Relaxed structures: PtAgF6

The crystal structure of PtAgF6 was changed from R-3 to P-1, P-31c or C2/m. The composition was held, and the atoms and the lattice relaxed within each structure's symmetry.

PtAgF6 (P-31c), relaxed in PBEsol (VASP):
{"group": "P-31c", "cell": {"a": 5.064, "c": 9.792}, "sites": [["Ag", "2c", "1/3", "2/3", 0.25], ["F", "12i", 0.0246, 0.3214, 0.6152], ["Pt", "2b", 0, 0, 0]]}

PtAgF6 (C2/m), unstable to distortion according to a learned potential, relaxed in PBEsol (VASP):
{"group": "C2/m", "cell": {"a": 9.148, "b": 5.684, "c": 5.199, "beta": 117.43}, "sites": [["Ag", "2a", 0, 0, 0], ["F", "4i", 0.2025, 0.5, 0.8571], ["F", "8j", 0.0878, 0.259, 0.3469], ["Pt", "2d", 0, 0.5, 0.5]]}
